Relaxed structures: TaW2

One point defect at a time was put into TaW2: Ta-on-W antisite; H interstitial. The perfect cell has 36 atoms. Its lattice was held, and the atoms relaxed.

TaW2 (Fmmm), relaxed in r2SCAN:
{"group": "Fmmm", "cell": {"a": 3.2, "b": 4.555, "c": 13.555}, "sites": [["Ta", "4b", 0, 0, 0.5], ["W", "8i", 0, 0, 0.1692]]}

A neutral Ta-on-W antisite in TaW2 (Fmmm), 36-atom cell, relaxed in r2SCAN:
{"group": "Imm2", "cell": {"a": 9.11, "b": 9.6, "c": 13.555}, "sites": [["Ta", "2a", 0, 0, 0.25], ["Ta", "2b", 0, 0.5, 0.0808], ["Ta", "2b", 0, 0.5, 0.7499], ["Ta", "4c", 0.2498, 0.5, 0.2499], ["Ta", "4d", 0, 0.1666, 0.7504], ["Ta", "4d", 0, 0.3319, 0.2514], ["Ta", "8e", 0.2499, 0.1665, 0.2499], ["W", "2a", 0, 0, 0.5809], ["W", "2a", 0, 0, 0.9191], ["W", "2b", 0, 0.5, 0.4194], ["W", "4c", 0.2498, 0, 0.0808], ["W", "4c", 0.2499, 0.5, 0.9191], ["W", "4d", 0, 0.1666, 0.419], ["W", "4d", 0, 0.1667, 0.0807], ["W", "4d", 0, 0.3321, 0.9179], ["W", "4d", 0, 0.3333, 0.5808], ["W", "8e", 0.2481, 0.1678, 0.5808], ["W", "8e", 0.2499, 0.3335, 0.4192]]}

A neutral Ta-on-W antisite in TaW2 (Fmmm), 36-atom cell, relaxed in PBE:
{"group": "Imm2", "cell": {"a": 9.147, "b": 9.647, "c": 13.628}, "sites": [["Ta", "2a", 0, 0, 0.2499], ["Ta", "2a", 0, 0, 0.5809], ["Ta", "2b", 0, 0.5, 0.75], ["Ta", "4c", 0.2499, 0, 0.75], ["Ta", "4d", 0, 0.1681, 0.7513], ["Ta", "4d", 0, 0.3334, 0.2504], ["Ta", "8e", 0.2499, 0.3335, 0.7499], ["W", "2a", 0, 0, 0.9193], ["W", "2b", 0, 0.5, 0.081], ["W", "2b", 0, 0.5, 0.419], ["W", "4c", 0.2498, 0.5, 0.5809], ["W", "4c", 0.25, 0, 0.4189], ["W", "4d", 0, 0.1667, 0.0809], ["W", "4d", 0, 0.1679, 0.4179], ["W", "4d", 0, 0.3334, 0.5809], ["W", "4d", 0, 0.3334, 0.9189], ["W", "8e", 0.2482, 0.3322, 0.0809], ["W", "8e", 0.2499, 0.1665, 0.9191]]}

A neutral H interstitial in TaW2 (Fmmm), 36-atom cell, relaxed in r2SCAN:
{"group": "C2", "cell": {"a": 13.234, "b": 13.555, "c": 9.11, "beta": 133.5}, "sites": [["H", "2a", 0, 0.6708, 0], ["Ta", "4c", 0.0832, 0.0833, 0.4581], ["Ta", "4c", 0.0832, 0.5832, 0.7082], ["Ta", "4c", 0.0833, 0.0832, 0.9582], ["Ta", "4c", 0.0857, 0.5806, 0.2136], ["Ta", "4c", 0.2492, 0.0831, 0.8745], ["Ta", "4c", 0.2494, 0.0831, 0.3736], ["W", "4c", 0.083, 0.2525, 0.708], ["W", "4c", 0.0832, 0.2524, 0.2082], ["W", "4c", 0.0832, 0.414, 0.9583], ["W", "4c", 0.0833, 0.9141, 0.2081], ["W", "4c", 0.0834, 0.7523, 0.4587], ["W", "4c", 0.0835, 0.9143, 0.7082], ["W", "4c", 0.0836, 0.414, 0.4588], ["W", "4c", 0.0862, 0.7547, 0.9571], ["W", "4c", 0.249, 0.4147, 0.8745], ["W", "4c", 0.2492, 0.2528, 0.6237], ["W", "4c", 0.2492, 0.9137, 0.6238], ["W", "4c", 0.2494, 0.2526, 0.1252]]}

A neutral H interstitial in TaW2 (Fmmm), 36-atom cell, relaxed in PBE:
{"group": "C2", "cell": {"a": 13.294, "b": 13.628, "c": 9.147, "beta": 133.48}, "sites": [["H", "2b", 0, 0.5042, 0.5], ["Ta", "4c", 0.0832, 0.9166, 0.9582], ["Ta", "4c", 0.0833, 0.9166, 0.4582], ["Ta", "4c", 0.0833, 0.4166, 0.2082], ["Ta", "4c", 0.0857, 0.4139, 0.7137], ["Ta", "4c", 0.2492, 0.9164, 0.3745], ["Ta", "4c", 0.2494, 0.9165, 0.8736], ["W", "4c", 0.0829, 0.0857, 0.2079], ["W", "4c", 0.0832, 0.0856, 0.7082], ["W", "4c", 0.0832, 0.2474, 0.4583], ["W", "4c", 0.0833, 0.7476, 0.7081], ["W", "4c", 0.0834, 0.5855, 0.9587], ["W", "4c", 0.0835, 0.7477, 0.2082], ["W", "4c", 0.0836, 0.2475, 0.9588], ["W", "4c", 0.0864, 0.588, 0.457], ["W", "4c", 0.249, 0.2481, 0.3744], ["W", "4c", 0.2491, 0.7471, 0.1238], ["W", "4c", 0.2491, 0.086, 0.1237], ["W", "4c", 0.2494, 0.0858, 0.6252]]}
